Relaxed structures: HfNb7C2N6

Hydrostatic pressure was applied to HfNb7C2N6. The atoms and the lattice relaxed at each pressure.

HfNb7C2N6 (Pmm2), unstable to distortion according to a learned potential, relaxed in PBE (VASP):
{"group": "Pmm2", "cell": {"a": 4.424, "b": 4.431, "c": 9.013}, "sites": [["C", "1c", 0.5, 0, 0.7507], ["C", "1d", 0.5, 0.5, 0.0043], ["Hf", "1c", 0.5, 0, 0.0007], ["N", "1a", 0, 0, 0.0098], ["N", "1a", 0, 0, 0.5099], ["N", "1b", 0, 0.5, 0.236], ["N", "1b", 0, 0.5, 0.7353], ["N", "1c", 0.5, 0, 0.2501], ["N", "1d", 0.5, 0.5, 0.5035], ["Nb", "1a", 0, 0, 0.2662], ["Nb", "1a", 0, 0, 0.7542], ["Nb", "1b", 0, 0.5, 0.4823], ["Nb", "1b", 0, 0.5, 0.9842], ["Nb", "1c", 0.5, 0, 0.5064], ["Nb", "1d", 0.5, 0.5, 0.2517], ["Nb", "1d", 0.5, 0.5, 0.7547]]}

HfNb7C2N6 (Pmm2), unstable to distortion according to a learned potential, relaxed in revTPSS (VASP):
{"group": "Pmm2", "cell": {"a": 4.436, "b": 4.443, "c": 9.048}, "sites": [["C", "1c", 0.5, 0, 0.7523], ["C", "1d", 0.5, 0.5, 0.0046], ["Hf", "1c", 0.5, 0, 0.0011], ["N", "1a", 0, 0, 0.0107], ["N", "1a", 0, 0, 0.511], ["N", "1b", 0, 0.5, 0.2341], ["N", "1b", 0, 0.5, 0.7335], ["N", "1c", 0.5, 0, 0.2487], ["N", "1d", 0.5, 0.5, 0.5041], ["Nb", "1a", 0, 0, 0.2665], ["Nb", "1a", 0, 0, 0.756], ["Nb", "1b", 0, 0.5, 0.4807], ["Nb", "1b", 0, 0.5, 0.9825], ["Nb", "1c", 0.5, 0, 0.5062], ["Nb", "1d", 0.5, 0.5, 0.2522], ["Nb", "1d", 0.5, 0.5, 0.7557]]}

HfNb7C2N6 (Pmm2), at 5 GPa, relaxed in PBE (VASP):
{"group": "Pmm2", "cell": {"a": 4.402, "b": 4.407, "c": 8.96}, "sites": [["C", "1c", 0.5, 0, 0.7503], ["C", "1d", 0.5, 0.5, 0.0045], ["Hf", "1c", 0.5, 0, 0.0009], ["N", "1a", 0, 0, 0.0102], ["N", "1a", 0, 0, 0.5102], ["N", "1b", 0, 0.5, 0.2357], ["N", "1b", 0, 0.5, 0.735], ["N", "1c", 0.5, 0, 0.25], ["N", "1d", 0.5, 0.5, 0.5038], ["Nb", "1a", 0, 0, 0.2656], ["Nb", "1a", 0, 0, 0.7548], ["Nb", "1b", 0, 0.5, 0.4826], ["Nb", "1b", 0, 0.5, 0.9844], ["Nb", "1c", 0.5, 0, 0.5051], ["Nb", "1d", 0.5, 0.5, 0.2522], ["Nb", "1d", 0.5, 0.5, 0.7546]]}

HfNb7C2N6 (Pmm2), at 5 GPa, relaxed in revTPSS (VASP):
{"group": "Pmm2", "cell": {"a": 4.414, "b": 4.42, "c": 8.995}, "sites": [["C", "1c", 0.5, 0, 0.7522], ["C", "1d", 0.5, 0.5, 0.0047], ["Hf", "1c", 0.5, 0, 0.0013], ["N", "1a", 0, 0, 0.011], ["N", "1a", 0, 0, 0.5111], ["N", "1b", 0, 0.5, 0.2338], ["N", "1b", 0, 0.5, 0.7332], ["N", "1c", 0.5, 0, 0.2489], ["N", "1d", 0.5, 0.5, 0.5042], ["Nb", "1a", 0, 0, 0.266], ["Nb", "1a", 0, 0, 0.7563], ["Nb", "1b", 0, 0.5, 0.4809], ["Nb", "1b", 0, 0.5, 0.9828], ["Nb", "1c", 0.5, 0, 0.5058], ["Nb", "1d", 0.5, 0.5, 0.2523], ["Nb", "1d", 0.5, 0.5, 0.7555]]}

HfNb7C2N6 (Pmm2), at 10 GPa, relaxed in PBE (VASP):
{"group": "Pmm2", "cell": {"a": 4.381, "b": 4.386, "c": 8.91}, "sites": [["C", "1c", 0.5, 0, 0.7502], ["C", "1d", 0.5, 0.5, 0.0045], ["Hf", "1c", 0.5, 0, 0.001], ["N", "1a", 0, 0, 0.0105], ["N", "1a", 0, 0, 0.5103], ["N", "1b", 0, 0.5, 0.2355], ["N", "1b", 0, 0.5, 0.7348], ["N", "1c", 0.5, 0, 0.2501], ["N", "1d", 0.5, 0.5, 0.5039], ["Nb", "1a", 0, 0, 0.2651], ["Nb", "1a", 0, 0, 0.7551], ["Nb", "1b", 0, 0.5, 0.4829], ["Nb", "1b", 0, 0.5, 0.9846], ["Nb", "1c", 0.5, 0, 0.5047], ["Nb", "1d", 0.5, 0.5, 0.2523], ["Nb", "1d", 0.5, 0.5, 0.7545]]}

HfNb7C2N6 (Pmm2), at 10 GPa, relaxed in revTPSS (VASP):
{"group": "Pmm2", "cell": {"a": 4.394, "b": 4.399, "c": 8.947}, "sites": [["C", "1c", 0.5, 0, 0.7521], ["C", "1d", 0.5, 0.5, 0.0048], ["Hf", "1c", 0.5, 0, 0.0014], ["N", "1a", 0, 0, 0.0112], ["N", "1a", 0, 0, 0.5112], ["N", "1b", 0, 0.5, 0.2336], ["N", "1b", 0, 0.5, 0.733], ["N", "1c", 0.5, 0, 0.249], ["N", "1d", 0.5, 0.5, 0.5043], ["Nb", "1a", 0, 0, 0.2656], ["Nb", "1a", 0, 0, 0.7566], ["Nb", "1b", 0, 0.5, 0.4811], ["Nb", "1b", 0, 0.5, 0.983], ["Nb", "1c", 0.5, 0, 0.5054], ["Nb", "1d", 0.5, 0.5, 0.2523], ["Nb", "1d", 0.5, 0.5, 0.7554]]}

HfNb7C2N6 (Pmm2), at 15 GPa, relaxed in PBE (VASP):
{"group": "Pmm2", "cell": {"a": 4.361, "b": 4.365, "c": 8.864}, "sites": [["C", "1c", 0.5, 0, 0.7501], ["C", "1d", 0.5, 0.5, 0.0045], ["Hf", "1c", 0.5, 0, 0.0011], ["N", "1a", 0, 0, 0.0107], ["N", "1a", 0, 0, 0.5105], ["N", "1b", 0, 0.5, 0.2353], ["N", "1b", 0, 0.5, 0.7346], ["N", "1c", 0.5, 0, 0.2501], ["N", "1d", 0.5, 0.5, 0.504], ["Nb", "1a", 0, 0, 0.2647], ["Nb", "1a", 0, 0, 0.7554], ["Nb", "1b", 0, 0.5, 0.483], ["Nb", "1b", 0, 0.5, 0.9848], ["Nb", "1c", 0.5, 0, 0.5043], ["Nb", "1d", 0.5, 0.5, 0.2524], ["Nb", "1d", 0.5, 0.5, 0.7543]]}

HfNb7C2N6 (Pmm2), at 15 GPa, relaxed in revTPSS (VASP):
{"group": "Pmm2", "cell": {"a": 4.374, "b": 4.379, "c": 8.902}, "sites": [["C", "1c", 0.5, 0, 0.7521], ["C", "1d", 0.5, 0.5, 0.0048], ["Hf", "1c", 0.5, 0, 0.0014], ["N", "1a", 0, 0, 0.0114], ["N", "1a", 0, 0, 0.5113], ["N", "1b", 0, 0.5, 0.2334], ["N", "1b", 0, 0.5, 0.7329], ["N", "1c", 0.5, 0, 0.249], ["N", "1d", 0.5, 0.5, 0.5044], ["Nb", "1a", 0, 0, 0.2653], ["Nb", "1a", 0, 0, 0.7568], ["Nb", "1b", 0, 0.5, 0.4813], ["Nb", "1b", 0, 0.5, 0.9831], ["Nb", "1c", 0.5, 0, 0.5051], ["Nb", "1d", 0.5, 0.5, 0.2524], ["Nb", "1d", 0.5, 0.5, 0.7553]]}
